Relaxed structures from a DFT study of Sn on Se's site in ZnSe (F-43m)

They can include metastable forms and reference structures, such as a clean host or a free molecule. Learned potentials proposed many of the starting structures, and made any amorphous part.

A periodic cell (Se63SnZn64, charge +3, atomic moments summing to 0.6 μB), relaxed in r2SCAN:
128
Lattice="-11.333 0 11.333 0 11.333 11.333 -11.333 11.333 0" pbc="T T T"
Zn -8.503 8.479 0.025
Sn -10.787 12.133 2.044
Zn -8.367 11.131 3.085
Zn -0.397 3.44 3.175
Se -4.24 4.259 4.206
Se -7.055 7.058 4.241
Se -12.6 12.69 4.152
Se -9.905 9.773 4.379
Zn -8.488 2.847 5.645
Zn -5.65 5.664 5.673
Zn -14.17 8.49 5.681
Zn -5.664 11.318 5.664
Zn -8.489 14.155 5.725
Zn -2.919 2.98 5.765
Zn -8.404 8.373 5.778
Zn -11.255 11.263 5.795
Se -7.069 4.242 7.078
Se -9.927 7.04 7.119
Se -4.234 7.08 7.077
Se -12.762 9.903 7.101
Se -7.059 9.907 7.102
Se -15.543 12.731 7.057
Se -9.896 12.751 7.117
Se -12.695 15.602 7.082
Zn -5.611 2.854 8.459
Zn -8.479 5.661 8.499
Zn -2.824 5.681 8.494
Zn -17.001 8.52 8.497
Zn -11.322 8.502 8.515
Zn -5.652 8.48 8.505
Zn -14.148 11.337 8.533
Zn -8.478 11.316 8.525
Zn -11.322 14.164 8.534
Zn -5.69 14.18 8.493
Se -9.961 4.246 9.914
Se -12.766 7.099 9.905
Se -7.071 7.073 9.921
Se -15.597 9.934 9.917
Se -9.912 9.916 9.915
Se -4.242 9.931 9.911
Se -18.374 12.729 9.882
Se -12.738 12.75 9.924
Se -7.08 12.757 9.911
Se -15.557 15.586 9.911
Se -9.903 15.587 9.913
Se -12.704 18.417 9.901
Zn -0.343 11.13 10.87
Zn -8.142 3.18 10.993
Zn -2.879 8.429 11.235
Zn -11.316 5.758 11.318
Zn -14.16 8.536 11.324
Zn -8.482 8.519 11.314
Zn -11.316 11.337 11.337
Zn -5.698 11.328 11.316
Zn -14.143 14.173 11.331
Zn -8.499 14.164 11.332
Zn -2.935 14.181 11.31
Zn -16.944 17.038 11.321
Zn -11.327 16.97 11.334
Zn -5.7 17.022 11.324
Zn -16.96 11.35 11.362
Se -12.843 4.348 12.666
Se -15.628 7.14 12.713
Se -9.916 7.124 12.74
Se -18.446 9.944 12.748
Se -12.747 9.93 12.741
Se -7.082 9.92 12.744
Se -9.91 12.755 12.742
Se -4.277 12.754 12.734
Se -7.081 15.585 12.737
Se -9.898 18.382 12.746
Se -15.56 12.758 12.752
Se -18.377 15.615 12.782
Se -12.74 15.578 12.752
Se -15.547 18.438 12.769
Se -12.656 21.266 12.804
Zn -8.488 5.758 14.132
Zn -8.503 11.344 14.149
Zn -2.937 11.331 14.136
Zn -14.239 5.787 14.153
Zn -17.006 8.523 14.177
Zn -11.334 8.543 14.16
Zn -5.671 8.524 14.157
Zn -14.146 11.337 14.166
Zn -16.957 14.149 14.166
Zn -11.321 14.162 14.161
Zn -5.702 14.171 14.16
Zn -14.156 16.969 14.168
Zn -8.483 16.97 14.176
Zn -11.275 19.692 14.231
Se -12.748 7.105 15.567
Se -15.583 9.928 15.573
Se -9.909 9.931 15.571
Se -18.426 12.771 15.595
Se -12.749 12.759 15.573
Se -7.085 12.751 15.573
Se -21.189 15.644 15.613
Se -15.596 15.588 15.582
Se -9.915 15.58 15.579
Se -18.4 18.435 15.579
Se -12.769 18.39 15.605
Se -15.571 21.248 15.589
Zn -11.324 5.761 17.027
Zn -14.173 8.513 16.988
Zn -8.483 8.54 16.975
Zn -11.338 11.34 16.962
Zn -5.678 11.348 16.977
Zn -14.164 14.17 16.976
Zn -16.997 17.014 16.997
Zn -11.326 16.976 17
Se -12.752 9.93 18.394
Se -15.625 12.782 18.376
Se -9.92 12.76 18.379
Se -18.424 15.609 18.412
Se -12.773 15.595 18.405
Se -15.597 18.427 18.419
Se -21.215 18.455 18.415
Se -18.405 21.271 18.41
Zn -14.246 11.325 19.728
Zn -11.329 14.179 19.747
Zn -11.334 8.512 19.785
Zn -8.503 11.373 19.765
Zn -19.834 17.015 19.841
Zn -14.177 17.016 19.824
Se -12.869 12.832 21.133
Se -15.617 15.616 21.23
Se -18.431 18.45 21.243
Se -21.219 21.263 21.23

A periodic cell (Se26SnZn27, charge +2), relaxed in r2SCAN:
54
Lattice="-8.4998 0 8.4998 0 8.4998 8.4998 -8.4998 8.4998 0" pbc="T T T"
Zn -5.68 5.674 0.027
Zn -8.469 5.676 2.817
Zn -2.852 5.654 2.849
Zn -0.303 3.161 3.123
Se -9.898 9.846 4.242
Se -4.244 4.21 4.254
Se -7.059 7.081 4.256
Zn -5.648 5.653 5.65
Zn -11.333 5.681 5.661
Zn -2.833 8.385 5.665
Zn -8.445 8.48 5.714
Zn -11.324 11.323 5.668
Zn -5.639 11.312 5.736
Zn -8.507 14.15 5.687
Se -7.147 4.253 7.049
Se -4.256 7.033 7.104
Se -9.922 7.088 7.079
Se -12.76 9.847 7.098
Se -7.069 9.906 7.106
Se -9.905 12.708 7.091
Zn -5.383 3.161 8.191
Zn -8.494 5.722 8.503
Zn -5.658 8.49 8.5
Zn -8.48 11.323 8.519
Zn -2.903 11.32 8.472
Zn -11.3 14.156 8.488
Zn -11.29 8.48 8.553
Se -9.943 4.25 9.853
Se -12.753 7.089 9.943
Se -7.081 7.087 9.914
Sn -15.569 9.652 9.905
Se -9.896 9.906 9.928
Se -4.262 9.911 9.908
Se -7.078 12.746 9.92
Se -9.891 15.601 9.897
Se -12.727 12.739 9.969
Zn -5.675 5.715 11.321
Zn -8.5 8.488 11.335
Zn -2.872 8.487 11.284
Zn -5.674 11.328 11.321
Zn -11.268 11.312 11.357
Zn -13.968 8.522 11.551
Se -9.895 7.033 12.739
Se -7.089 9.91 12.73
Se -9.906 12.799 12.73
Se -12.746 15.586 12.744
Se -15.521 12.738 12.771
Se -12.634 9.957 12.865
Zn -5.71 8.486 14.117
Zn -8.525 11.32 14.088
Se -10.036 9.969 15.458
Se -12.762 12.799 15.592
Se -15.593 15.589 15.59
Zn -8.712 8.528 16.76

A periodic cell (Se63SnZn64, charge +2), relaxed in r2SCAN:
128
Lattice="-11.333 0 11.333 0 11.333 11.333 -11.333 11.333 0" pbc="T T T"
Zn -8.514 8.502 0.023
Zn -8.498 5.661 2.835
Zn -2.872 5.686 2.843
Zn -11.306 8.505 2.819
Zn -5.652 8.477 2.871
Zn -8.284 11.347 3.064
Zn -0.326 3.174 3.152
Se -4.245 4.229 4.248
Se -12.734 12.689 4.239
Se -7.073 7.058 4.26
Se -9.881 9.909 4.262
Zn -2.849 2.839 5.687
Zn -5.658 5.65 5.673
Zn -14.161 8.511 5.66
Zn -8.461 8.473 5.687
Zn -2.83 8.454 5.667
Zn -11.278 11.309 5.711
Zn -5.596 11.275 5.737
Zn -8.466 14.147 5.745
Zn -11.342 17.014 5.707
Se -7.084 4.231 7.086
Se -9.919 7.085 7.077
Se -4.246 7.051 7.087
Se -12.744 9.922 7.084
Se -7.067 9.886 7.106
Se -15.583 12.735 7.084
Se -9.903 12.741 7.114
Se -12.745 15.562 7.085
Zn -2.898 11.269 8.433
Zn -5.649 2.84 8.484
Zn -14.172 5.678 8.493
Zn -8.488 5.688 8.459
Zn -17.005 8.511 8.503
Zn -11.326 8.508 8.503
Zn -5.663 8.455 8.505
Zn -0.035 8.475 8.489
Zn -14.153 11.337 8.515
Zn -8.48 11.314 8.516
Zn -11.329 14.165 8.521
Zn -5.673 14.165 8.508
Zn -14.169 16.983 8.498
Zn -8.509 17.01 8.529
Se -9.972 4.256 9.884
Se -12.753 7.09 9.915
Se -7.087 7.05 9.925
Se -15.584 9.922 9.923
Se -9.911 9.91 9.92
Se -4.262 9.886 9.909
Se -18.432 12.688 9.933
Se -12.743 12.746 9.924
Se -7.08 12.743 9.919
Se -15.582 15.562 9.921
Se -9.916 15.579 9.926
Se -12.753 18.392 9.913
Zn -8.187 3.178 11.001
Zn -11.327 5.724 11.339
Zn -14.164 8.509 11.341
Zn -8.487 8.507 11.322
Zn -2.833 8.482 11.299
Zn -11.327 11.329 11.339
Zn -5.678 11.313 11.316
Zn -14.146 14.166 11.337
Zn -8.499 14.16 11.336
Zn -2.911 14.152 11.299
Zn -16.958 17.015 11.323
Zn -11.33 16.993 11.335
Zn -5.694 17.011 11.34
Zn -16.958 11.309 11.389
Se -12.775 4.25 12.696
Se -15.591 7.086 12.748
Se -9.916 7.101 12.749
Se -7.083 9.909 12.745
Sn -21.235 12.445 12.735
Se -4.274 12.743 12.737
Se -12.74 15.58 12.749
Se -15.567 18.422 12.748
Se -12.731 21.262 12.719
Se -18.415 9.916 12.785
Se -12.747 9.91 12.755
Se -15.555 12.741 12.763
Se -9.915 12.743 12.751
Se -18.396 15.575 12.798
Se -7.087 15.581 12.752
Se -9.914 18.411 12.751
Zn -2.871 11.313 14.112
Zn -8.508 5.72 14.158
Zn -11.344 8.507 14.177
Zn -5.667 8.506 14.157
Zn -14.151 11.315 14.185
Zn -8.503 11.327 14.161
Zn -16.925 14.147 14.199
Zn -11.329 14.16 14.165
Zn -5.683 14.166 14.164
Zn -14.136 17.011 14.157
Se -12.741 7.05 15.578
Se -15.563 9.886 15.597
Se -9.92 9.909 15.58
Se -12.748 12.744 15.584
Se -7.087 12.746 15.576
Se -21.198 15.576 15.607
Se -15.559 15.611 15.584
Se -9.913 15.581 15.578
Se -18.415 18.42 15.582
Se -12.733 18.448 15.565
Se -15.58 21.255 15.572
Se -18.283 12.786 15.718
Zn -8.507 8.505 16.995
Zn -11.35 11.313 16.985
Zn -5.678 11.335 16.984
Zn -14.159 14.165 16.991
Zn -8.501 14.166 16.981
Zn -16.994 17.01 17.004
Zn -11.325 17.012 16.97
Se -12.757 9.885 18.4
Se -9.928 12.743 18.389
Se -15.578 12.763 18.421
Se -18.412 15.612 18.441
Se -12.755 15.613 18.389
Se -21.248 18.419 18.427
Se -15.582 18.437 18.416
Se -18.423 21.255 18.415
Zn -8.553 11.311 19.789
Zn -11.366 14.153 19.751
Se -12.888 12.798 21.108
Se -15.607 15.613 21.245
Se -18.432 18.447 21.265
Se -21.277 21.249 21.251
Zn -11.558 11.361 22.419

A periodic cell (Se63SnZn64, charge +2), relaxed in r2SCAN:
128
Lattice="-11.333 0 11.333 0 11.333 11.333 -11.333 11.333 0" pbc="T T T"
Zn -8.524 8.523 0.029
Zn -2.895 5.724 2.84
Zn -5.672 8.507 2.861
Zn -0.333 3.256 3.148
Zn -8.327 11.346 3.081
Se -4.238 4.227 4.235
Se -12.677 12.68 4.186
Se -7.07 7.059 4.253
Se -9.893 9.862 4.29
Zn -2.827 2.845 5.664
Zn -5.657 5.65 5.668
Zn -0.007 5.719 5.717
Zn -8.454 8.443 5.713
Zn -14.164 8.501 5.666
Zn -2.836 8.479 5.665
Zn -11.271 11.288 5.725
Zn -5.608 11.285 5.737
Zn -8.465 14.157 5.752
Se -7.08 4.224 7.079
Se -9.924 7.065 7.089
Se -4.245 7.058 7.08
Se -12.746 9.912 7.085
Se -7.071 9.887 7.109
Se -15.547 12.725 7.052
Se -9.904 12.742 7.107
Se -12.731 15.564 7.074
Zn -2.919 11.276 8.425
Zn -14.179 5.684 8.493
Zn -8.494 5.666 8.471
Zn -17.006 8.516 8.505
Zn -11.322 8.502 8.503
Zn -5.668 8.453 8.507
Zn -0.023 8.505 8.503
Zn -14.144 11.331 8.513
Zn -8.482 11.317 8.52
Zn -16.95 14.163 8.456
Zn -11.322 14.163 8.524
Zn -5.678 14.171 8.506
Zn -14.166 16.988 8.493
Zn -8.507 17.021 8.532
Se -9.973 4.237 9.902
Se -7.091 7.042 9.932
Se -12.758 7.095 9.911
Se -15.585 9.928 9.919
Se -9.915 9.909 9.919
Se -4.266 9.887 9.917
Se -18.393 12.701 9.897
Se -12.738 12.742 9.921
Se -7.081 12.749 9.919
Se -15.572 15.56 9.918
Se -9.909 15.581 9.924
Se -12.743 18.393 9.913
Zn -8.164 3.159 10.997
Zn -0.26 11.369 11.113
Zn -11.327 5.736 11.33
Zn -14.164 8.518 11.335
Zn -8.488 8.509 11.323
Zn -2.857 8.452 11.304
Zn -11.321 11.332 11.341
Zn -5.685 11.318 11.321
Zn -14.136 14.165 11.338
Zn -8.5 14.16 11.338
Zn -2.93 14.163 11.295
Zn -16.965 17 11.333
Zn -11.328 16.985 11.339
Zn -5.705 17.028 11.337
Zn -16.956 11.324 11.381
Se -12.804 4.286 12.687
Se -15.608 7.112 12.739
Se -12.747 9.917 12.749
Se -4.27 12.742 12.741
Se -7.087 15.584 12.745
Se -12.75 21.225 12.739
Se -9.918 7.102 12.75
Se -7.083 9.907 12.752
Se -18.435 9.953 12.787
Se -9.913 12.745 12.751
Se -15.557 12.751 12.762
Se -18.402 15.568 12.808
Se -12.741 15.579 12.758
Se -15.576 18.403 12.763
Se -9.912 18.409 12.751
Sn -21.514 12.426 12.996
Zn -2.885 11.298 14.113
Zn -8.499 5.736 14.16
Zn -11.341 8.521 14.173
Zn -5.667 8.503 14.16
Zn -14.15 11.325 14.182
Zn -8.506 11.33 14.157
Zn -16.924 14.148 14.207
Zn -11.327 14.159 14.166
Zn -5.691 14.165 14.158
Zn -14.145 16.995 14.169
Zn -8.498 16.99 14.169
Zn -11.321 19.795 14.173
Se -12.743 7.069 15.575
Se -15.572 9.906 15.593
Se -9.915 9.914 15.582
Se -7.086 12.743 15.573
Se -12.75 12.752 15.584
Se -21.193 15.606 15.62
Se -15.564 15.606 15.598
Se -9.919 15.582 15.578
Se -18.408 18.424 15.591
Se -12.748 18.423 15.585
Se -15.58 21.247 15.58
Se -18.299 12.79 15.717
Zn -8.501 8.515 16.996
Zn -11.347 11.326 16.981
Zn -5.677 11.333 16.978
Zn -14.164 14.161 16.998
Zn -8.501 14.166 16.971
Zn -16.993 17.01 17.011
Zn -11.329 17.001 16.982
Se -12.757 9.903 18.403
Se -15.595 12.771 18.417
Se -9.927 12.752 18.39
Se -18.416 15.621 18.447
Se -12.767 15.612 18.395
Se -21.24 18.44 18.436
Se -15.589 18.438 18.419
Se -18.418 21.261 18.415
Zn -11.37 14.157 19.748
Zn -8.541 11.329 19.786
Se -12.906 12.806 21.105
Se -15.621 15.626 21.242
Se -18.441 18.464 21.267
Se -21.281 21.294 21.271

A periodic cell (Se63SnZn64, charge +2), relaxed in r2SCAN:
128
Lattice="-11.333 0 11.333 0 11.333 11.333 -11.333 11.333 0" pbc="T T T"
Zn -2.861 5.643 2.838
Zn -11.297 8.544 2.799
Zn -5.625 8.409 2.879
Zn -0.347 3.138 3.179
Se -9.874 9.981 4.214
Se -4.264 4.221 4.261
Se -7.094 7.05 4.27
Se -12.794 12.702 4.295
Zn -11.328 5.701 5.626
Zn -8.484 8.53 5.646
Zn -5.671 5.65 5.681
Zn -2.829 8.439 5.661
Zn -14.16 8.519 5.659
Zn -11.292 11.328 5.705
Zn -5.589 11.269 5.728
Zn -8.462 14.132 5.739
Zn -14.233 14.156 5.732
Zn -11.339 16.976 5.691
Se -9.932 7.13 7.048
Se -7.115 4.231 7.104
Se -4.258 7.054 7.094
Se -12.753 9.937 7.084
Se -7.074 9.903 7.096
Se -15.645 12.724 7.144
Se -9.909 12.746 7.112
Se -12.759 15.551 7.096
Zn -8.503 5.754 8.431
Zn -2.895 11.276 8.423
Zn -5.677 2.869 8.509
Zn -0.049 8.42 8.451
Zn -11.34 8.522 8.503
Zn -5.663 8.484 8.501
Zn -14.161 11.334 8.529
Zn -8.488 11.322 8.519
Zn -11.333 14.162 8.53
Zn -5.669 14.151 8.498
Zn -14.179 16.981 8.503
Zn -8.503 16.983 8.509
Se -9.992 4.314 9.847
Se -12.765 7.095 9.907
Se -7.091 7.076 9.924
Se -15.591 9.911 9.924
Se -9.922 9.913 9.922
Se -4.258 9.906 9.909
Se -12.75 12.741 9.933
Se -7.085 12.748 9.917
Se -15.602 15.56 9.947
Se -9.916 15.577 9.924
Se -12.768 18.387 9.923
Se -18.553 12.669 10.056
Zn -8.154 3.378 10.969
Zn -11.35 5.741 11.346
Zn -5.6 5.746 11.334
Zn -14.173 8.496 11.347
Zn -8.498 8.522 11.332
Zn -2.81 8.528 11.314
Zn -11.332 11.326 11.348
Zn -5.684 11.323 11.321
Zn -2.905 14.137 11.295
Zn -8.506 14.156 11.337
Zn -11.334 16.987 11.334
Zn -5.679 16.979 11.334
Zn -8.494 19.763 11.33
Zn -16.945 11.271 11.415
Zn -14.144 14.159 11.35
Sn -20.796 12.395 12.302
Se -12.759 4.221 12.695
Se -15.577 7.045 12.743
Se -4.277 12.748 12.743
Se -7.093 15.575 12.748
Se -12.707 21.317 12.706
Se -9.919 7.096 12.752
Se -18.38 9.828 12.768
Se -12.753 9.899 12.754
Se -7.089 9.916 12.755
Se -15.564 12.734 12.765
Se -9.922 12.742 12.753
Se -18.358 15.634 12.816
Se -12.747 15.582 12.757
Se -9.921 18.405 12.754
Se -15.548 18.462 12.763
Zn -2.87 11.329 14.122
Zn -8.515 5.734 14.178
Zn -11.351 8.499 14.183
Zn -5.671 8.522 14.171
Zn -14.152 11.304 14.185
Zn -8.517 11.329 14.164
Zn -16.908 14.154 14.206
Zn -11.334 14.157 14.165
Zn -5.698 14.163 14.167
Zn -14.126 17.033 14.162
Zn -8.504 16.985 14.165
Zn -19.57 11.361 14.322
Se -12.74 7.026 15.572
Se -15.565 9.87 15.588
Se -9.922 9.902 15.583
Se -12.753 12.742 15.581
Se -7.1 12.743 15.583
Se -21.195 15.552 15.594
Se -15.548 15.625 15.581
Se -9.925 15.581 15.58
Se -18.411 18.426 15.591
Se -12.721 18.479 15.554
Se -15.582 21.268 15.583
Se -18.271 12.785 15.704
Zn -8.515 8.497 17
Zn -11.355 11.309 16.98
Zn -5.695 11.333 16.99
Zn -14.16 14.168 16.986
Zn -8.517 14.162 16.977
Zn -16.99 17.009 17.005
Se -12.759 9.874 18.395
Se -9.932 12.736 18.395
Se -15.574 12.761 18.406
Se -18.402 15.593 18.426
Se -12.752 15.625 18.374
Se -21.244 18.382 18.407
Se -15.577 18.436 18.408
Se -18.423 21.243 18.42
Zn -11.375 14.158 19.736
Zn -8.577 11.276 19.775
Zn -14.175 17.007 19.819
Zn -17.003 19.827 19.834
Se -12.869 12.79 21.105
Se -15.597 15.592 21.233
Se -18.41 18.398 21.241
Se -21.264 21.165 21.215
Zn -11.487 11.364 22.396

A periodic cell (Se63SnZn64, charge +4), relaxed in r2SCAN:
128
Lattice="-11.333 0 11.333 0 11.333 11.333 -11.333 11.333 0" pbc="T T T"
Zn -2.876 5.681 2.837
Zn -5.641 8.452 2.841
Zn -0.322 3.158 3.158
Zn -8.144 10.988 3.189
Se -4.26 4.231 4.237
Se -7.095 7.071 4.241
Se -9.962 9.901 4.249
Se -12.762 12.7 4.247
Zn -5.687 5.643 5.648
Zn -2.874 8.446 5.638
Zn -2.876 2.832 5.681
Zn -0.009 5.65 5.657
Zn -8.507 8.451 5.683
Zn -11.332 11.335 5.727
Zn -5.66 11.305 5.681
Zn -8.511 14.138 5.728
Se -7.097 4.232 7.077
Se -9.946 7.072 7.077
Se -4.272 7.061 7.073
Se -12.76 9.905 7.076
Se -7.101 9.909 7.072
Se -15.587 12.724 7.075
Se -9.924 12.739 7.103
Se -12.747 15.569 7.072
Zn -2.99 11.325 8.377
Zn -5.644 2.834 8.454
Zn -2.875 5.627 8.453
Zn -8.507 5.68 8.453
Zn -16.989 8.496 8.496
Zn -11.347 8.501 8.501
Zn -5.72 8.452 8.458
Zn -14.164 11.324 8.501
Zn -8.518 11.307 8.512
Zn -11.353 14.153 8.511
Zn -5.704 14.173 8.527
Zn -8.47 16.953 8.534
Se -9.965 4.246 9.903
Se -12.761 7.075 9.908
Se -7.102 7.063 9.917
Se -15.586 9.905 9.909
Se -9.934 9.903 9.912
Se -4.274 9.904 9.911
Se -18.408 12.705 9.907
Se -12.757 12.734 9.909
Se -7.105 12.737 9.906
Se -15.588 15.571 9.914
Se -9.926 15.569 9.907
Se -12.746 18.425 9.912
Zn -1.22 9.989 10.015
Zn -8.174 3.161 11.007
Zn -11.335 5.725 11.333
Zn -5.67 5.662 11.307
Zn -3.001 8.362 11.326
Zn -14.165 8.501 11.325
Zn -8.519 8.504 11.314
Zn -16.931 11.337 11.337
Zn -11.344 11.325 11.329
Zn -8.523 14.148 11.337
Zn -14.155 14.155 11.313
Zn -5.676 16.983 11.341
Zn -5.74 11.346 11.352
Zn -2.924 14.169 11.365
Zn -11.311 16.945 11.357
Zn -8.481 19.738 11.378
Sn -22.199 11.811 11.809
Se -12.765 4.245 12.705
Se -15.585 7.072 12.731
Se -9.925 7.091 12.747
Se -18.404 9.9 12.713
Se -12.758 9.902 12.741
Se -7.106 9.899 12.745
Se -15.558 12.74 12.748
Se -9.931 12.734 12.742
Se -4.297 12.741 12.743
Se -12.758 15.568 12.742
Se -7.096 15.568 12.734
Se -12.715 21.275 12.681
Se -18.402 15.583 12.787
Se -15.621 18.37 12.797
Se -9.915 18.372 12.754
Zn -8.512 5.717 14.144
Zn -11.353 8.505 14.157
Zn -5.706 8.519 14.175
Zn -14.155 11.306 14.16
Zn -8.525 11.331 14.155
Zn -2.928 11.365 14.17
Zn -16.939 14.144 14.151
Zn -11.335 14.145 14.153
Zn -5.713 14.172 14.176
Zn -14.144 16.961 14.179
Zn -8.489 16.953 14.182
Zn -11.306 19.745 14.17
Se -12.746 7.065 15.579
Se -15.586 9.908 15.584
Se -9.929 9.898 15.578
Se -12.762 12.734 15.576
Se -7.098 12.728 15.573
Se -18.391 12.78 15.606
Se -21.202 15.575 15.588
Se -15.589 15.577 15.582
Se -9.937 15.568 15.575
Se -18.413 18.401 15.577
Se -12.763 18.414 15.576
Se -15.585 21.233 15.572
Zn -8.473 8.524 16.955
Zn -11.315 11.349 16.95
Zn -5.677 11.334 16.982
Zn -14.147 14.178 16.965
Zn -8.492 14.176 16.957
Zn -16.996 16.998 17.001
Zn -11.338 16.986 16.985
Zn -14.174 19.829 17.006
Se -12.749 9.902 18.437
Se -9.921 12.746 18.379
Se -15.616 12.796 18.387
Se -18.411 15.573 18.411
Se -12.765 15.576 18.417
Se -21.171 18.352 18.364
Se -15.59 18.408 18.41
Se -18.416 21.237 18.414
Zn -8.478 11.376 19.736
Zn -11.311 14.172 19.747
Zn -22.636 19.653 19.657
Zn -14.175 17.008 19.83
Se -15.585 15.572 21.24
Se -18.413 18.412 21.246
Se -12.718 12.676 21.282
Se -21.287 21.278 21.289

A periodic cell (Se63SnZn64, charge +4), relaxed in r2SCAN:
128
Lattice="-11.333 0 11.333 0 11.333 11.333 -11.333 11.333 0" pbc="T T T"
Zn -2.876 5.678 2.832
Zn -5.64 8.453 2.834
Zn -0.33 3.155 3.154
Zn -8.141 10.99 3.185
Se -4.259 4.231 4.236
Se -7.091 7.073 4.238
Se -9.958 9.903 4.248
Se -12.766 12.7 4.25
Zn -5.684 5.644 5.646
Zn -0.014 5.644 5.647
Zn -2.872 8.45 5.627
Zn -2.877 2.833 5.684
Zn -8.501 8.455 5.68
Zn -11.33 11.334 5.726
Zn -5.653 11.306 5.679
Zn -8.511 14.137 5.724
Se -7.095 4.235 7.074
Se -9.94 7.075 7.075
Se -4.269 7.066 7.066
Se -12.758 9.905 7.075
Se -7.095 9.911 7.07
Se -15.589 12.723 7.075
Se -9.922 12.74 7.101
Se -12.749 15.572 7.072
Zn -2.971 11.328 8.385
Zn -5.645 2.834 8.454
Zn -2.878 5.631 8.451
Zn -8.502 5.682 8.453
Zn -16.994 8.497 8.494
Zn -11.343 8.501 8.5
Zn -5.716 8.453 8.456
Zn -14.164 11.323 8.5
Zn -8.513 11.308 8.509
Zn -11.354 14.155 8.508
Zn -5.702 14.173 8.519
Zn -8.474 16.953 8.529
Se -9.964 4.247 9.899
Se -12.759 7.075 9.905
Se -7.097 7.064 9.915
Se -15.587 9.905 9.907
Se -9.929 9.905 9.909
Se -4.27 9.905 9.91
Se -18.41 12.704 9.904
Se -12.757 12.735 9.907
Se -7.103 12.74 9.903
Se -15.588 15.573 9.914
Se -9.929 15.572 9.906
Se -12.749 18.436 9.914
Zn -1.229 9.94 10.041
Zn -8.175 3.159 11.005
Zn -11.333 5.723 11.331
Zn -5.673 5.659 11.309
Zn -3.015 8.364 11.34
Zn -14.164 8.501 11.322
Zn -8.515 8.505 11.312
Zn -16.93 11.337 11.336
Zn -11.341 11.326 11.327
Zn -5.737 11.349 11.35
Zn -14.154 14.157 11.31
Zn -8.522 14.151 11.334
Zn -5.681 16.987 11.335
Zn -2.925 14.171 11.352
Zn -11.308 16.951 11.358
Zn -8.49 19.745 11.372
Sn -22.21 11.814 11.8
Se -12.767 4.244 12.699
Se -15.585 7.071 12.726
Se -9.923 7.091 12.743
Se -18.406 9.9 12.708
Se -12.755 9.903 12.738
Se -7.104 9.9 12.741
Se -15.558 12.742 12.745
Se -9.929 12.737 12.74
Se -4.298 12.747 12.738
Se -12.759 15.573 12.739
Se -7.097 15.571 12.732
Se -12.722 21.278 12.69
Se -18.404 15.579 12.787
Se -15.627 18.364 12.803
Se -9.915 18.377 12.754
Zn -8.516 5.714 14.142
Zn -11.333 14.152 14.149
Zn -11.352 8.504 14.153
Zn -5.71 8.518 14.176
Zn -14.152 11.31 14.156
Zn -8.523 11.333 14.151
Zn -2.942 11.373 14.178
Zn -16.936 14.144 14.151
Zn -5.713 14.176 14.174
Zn -14.141 16.961 14.183
Zn -8.487 16.957 14.18
Zn -11.306 19.75 14.17
Se -12.747 7.063 15.573
Se -15.587 9.91 15.576
Se -9.929 9.9 15.572
Se -12.76 12.739 15.571
Se -7.098 12.732 15.571
Se -18.387 12.78 15.605
Se -21.204 15.57 15.582
Se -15.588 15.578 15.582
Se -9.935 15.573 15.572
Se -18.418 18.399 15.575
Se -12.761 18.418 15.577
Se -15.592 21.234 15.576
Zn -11.314 11.353 16.945
Zn -8.48 8.521 16.952
Zn -5.685 11.335 16.985
Zn -14.145 14.178 16.965
Zn -8.492 14.18 16.955
Zn -16.998 16.999 16.999
Zn -11.334 16.99 16.984
Zn -14.175 19.831 17.006
Se -12.751 9.904 18.425
Se -15.608 12.792 18.389
Se -9.925 12.752 18.376
Se -18.414 15.573 18.406
Se -12.764 15.581 18.413
Se -21.178 18.347 18.357
Se -15.593 18.409 18.407
Se -18.425 21.236 18.413
Zn -11.312 8.324 19.638
Zn -8.486 11.38 19.732
Zn -11.317 14.175 19.747
Zn -14.175 17.011 19.827
Se -15.589 15.577 21.234
Se -18.421 18.415 21.242
Se -12.722 12.679 21.277
Se -21.295 21.28 21.285
